Relaxed structures: Ti2N

In Ti2N, every Ti atom was replaced by V, Cr or W. Each began in the structure of Ti2N, and the atoms and the lattice relaxed within its symmetry.

Ti2N (P42/mnm), relaxed in AM05 (Quantum ESPRESSO):
{"group": "P4_2/mnm", "cell": {"a": 4.903, "c": 3.004}, "sites": [["N", "2a", 0, 0, 0], ["Ti", "4f", 0.203, 0.797, 0.5]]}

Ti2N (P42/mnm), relaxed in SCAN (VASP):
{"group": "P4_2/mnm", "cell": {"a": 4.938, "c": 3.026}, "sites": [["N", "2a", 0, 0, 0], ["Ti", "4f", 0.2029, 0.7971, 0.5]]}

Ti2N (P42/mnm), relaxed in mBEEF (VASP):
{"group": "P4_2/mnm", "cell": {"a": 4.92, "c": 3.014}, "sites": [["N", "2a", 0, 0, 0], ["Ti", "4f", 0.2034, 0.7966, 0.5]]}

Ti2N (P42/mnm), relaxed in HSE06 (our DFT code):
{"group": "P4_2/mnm", "cell": {"a": 4.912, "c": 3.001}, "sites": [["N", "2a", 0, 0, 0], ["Ti", "4f", 0.2023, 0.7977, 0.5]]}

V2N (P42/mnm), unstable to distortion according to a learned potential, relaxed in AM05 (Quantum ESPRESSO):
{"group": "P4_2/mnm", "cell": {"a": 4.679, "c": 2.839}, "sites": [["N", "2a", 0, 0, 0], ["V", "4f", 0.2064, 0.7936, 0.5]]}

V2N (P42/mnm), unstable to distortion according to a learned potential, relaxed in SCAN (VASP):
{"group": "P4_2/mnm", "cell": {"a": 4.711, "c": 2.85}, "sites": [["N", "2a", 0, 0, 0], ["V", "4f", 0.2072, 0.7928, 0.5]]}

V2N (P42/mnm), unstable to distortion according to a learned potential, relaxed in mBEEF (VASP):
{"group": "P4_2/mnm", "cell": {"a": 4.715, "c": 2.852}, "sites": [["N", "2a", 0, 0, 0], ["V", "4f", 0.2063, 0.7937, 0.5]]}

V2N (P42/mnm), unstable to distortion according to a learned potential, relaxed in HSE06 (our DFT code):
{"group": "P4_2/mnm", "cell": {"a": 4.679, "c": 2.821}, "sites": [["N", "2a", 0, 0, 0], ["V", "4f", 0.208, 0.792, 0.5]]}

Cr2N (P42/mnm), unstable to distortion according to a learned potential, relaxed in mBEEF (VASP):
{"group": "P4_2/mnm", "cell": {"a": 4.576, "c": 2.747}, "sites": [["Cr", "4f", 0.2102, 0.7898, 0.5], ["N", "2a", 0, 0, 0]]}

Cr2N (P42/mnm), unstable to distortion according to a learned potential, relaxed in HSE06 (our DFT code):
{"group": "P4_2/mnm", "cell": {"a": 4.547, "c": 2.722}, "sites": [["Cr", "4f", 0.212, 0.788, 0.5], ["N", "2a", 0, 0, 0]]}

Cr2N (P42/mnm), unstable to distortion according to a learned potential, relaxed in AM05 (SIESTA):
{"group": "P4_2/mnm", "cell": {"a": 4.571, "c": 2.736}, "sites": [["Cr", "4f", 0.2079, 0.7921, 0.5], ["N", "2a", 0, 0, 0]]}

W2N (P42/mnm), unstable to distortion according to a learned potential, relaxed in r2SCAN (our DFT code):
{"group": "P4_2/mnm", "cell": {"a": 5.122, "c": 2.85}, "sites": [["N", "2a", 0, 0, 0], ["W", "4f", 0.222, 0.778, 0.5]]}

W2N (P42/mnm), unstable to distortion according to a learned potential, relaxed in mBEEF (VASP):
{"group": "P4_2/mnm", "cell": {"a": 5.092, "c": 2.826}, "sites": [["N", "2a", 0, 0, 0], ["W", "4f", 0.2224, 0.7776, 0.5]]}

W2N (P42/mnm), unstable to distortion according to a learned potential, relaxed in HSE06 (our DFT code):
{"group": "P4_2/mnm", "cell": {"a": 5.088, "c": 2.851}, "sites": [["N", "2a", 0, 0, 0], ["W", "4f", 0.2211, 0.7789, 0.5]]}

W2N (P42/mnm), unstable to distortion according to a learned potential, relaxed in AM05 (SIESTA):
{"group": "P4_2/mnm", "cell": {"a": 5.106, "c": 2.843}, "sites": [["N", "2a", 0, 0, 0], ["W", "4f", 0.2209, 0.7791, 0.5]]}

W2N (P42/mnm), held on the lattice of Ti2N, relaxed in r2SCAN (our DFT code):
{"group": "P4_2/mnm", "cell": {"a": 4.935, "c": 3.023}, "sites": [["N", "2a", 0, 0, 0], ["W", "4f", 0.217, 0.783, 0.5]]}

W2N (P42/mnm), held on the lattice of Ti2N, relaxed in mBEEF (VASP):
{"group": "P4_2/mnm", "cell": {"a": 4.92, "c": 3.014}, "sites": [["N", "2a", 0, 0, 0], ["W", "4f", 0.2168, 0.7832, 0.5]]}

W2N (P42/mnm), held on the lattice of Ti2N, relaxed in HSE06 (our DFT code):
{"group": "P4_2/mnm", "cell": {"a": 4.911, "c": 3.001}, "sites": [["N", "2a", 0, 0, 0], ["W", "4f", 0.2167, 0.7833, 0.5]]}

W2N (P42/mnm), held on the lattice of Ti2N, relaxed in AM05 (SIESTA):
{"group": "P4_2/mnm", "cell": {"a": 4.911, "c": 3.012}, "sites": [["N", "2a", 0, 0, 0], ["W", "4f", 0.2145, 0.7855, 0.5]]}
